Computed properties of TaNbAsP (Pm)

TaNbAsP was built from Nb2AsP (Cm; itself made from NbP by substitution) by making a 2 + 2 superlattice of Nb and Ta (100) planes ({001} on the underlying tetragonal axes).

Method
VASP relaxed the cell in PBE, with PBE PAW potentials (P, As, Nb_sv, Ta_pv), a 450 eV cutoff, Gaussian smearing of 0.1 eV. A copy was also relaxed with the machine-learned potential SevenNet-0.

Computing times, on virtual CPUs of a shared server
Method | k-points | One run
PBE (VASP) | 9×5×3 | 4.2 min on 4 CPUs
SevenNet-0 | n/a | under 1 s on 1 CPU
One run is the wall time to compute the 16-atom cell from scratch, at fixed geometry with those k-points, plus any analysis of its bands, orbitals and charges, which differs between methods.

The density of states is a broadened average over interpolated bands, and can be 20% or more from the value at the Fermi level itself. The formation energy's elemental references include orthorhombic P.

Properties
Property | Method and value
Formation energy (eV/atom) | PBE gives −0.801, SevenNet-0 gives −0.742
Volume per atom (Å³) | PBE gives 16.78, SevenNet-0 gives 17.01
Bulk modulus (GPa) | SevenNet-0 gives 171
Density of states within 0.4 eV of E_F (states/eV per atom) | PBE gives 0.24

It has no band gap in PBE, and the states at the Fermi level are mainly Nb d and Ta d.

Stability
At 0 K, SevenNet-0 finds no imaginary vibration in a supercell of 32 atoms.

Structure
Monoclinic, Pm (No. 6), with a = 6.829 Å, b = 3.399 Å, c = 12.057 Å, β = 106.3°
P 1b (0.960, 1/2, 0.4170), 1a (0.960, 0, 0.9169), 1b (0.082, 1/2, 0.1672), 1a (0.082, 0, 0.6676)
As 1b (0.459, 1/2, 0.4182), 1a (0.459, 0, 0.9185), 1b (0.585, 1/2, 0.1672), 1a (0.585, 0, 0.6676)
Ta 1a (0.763, 0, 0.4999), 1b (0.885, 1/2, 0.7524), 1a (0.239, 0, 0.5012), 1b (0.363, 1/2, 0.7473)
Nb 1b (0.762, 1/2, 0.9990), 1a (0.884, 0, 0.2518), 1b (0.239, 1/2, 0.0002), 1a (0.364, 0, 0.2470)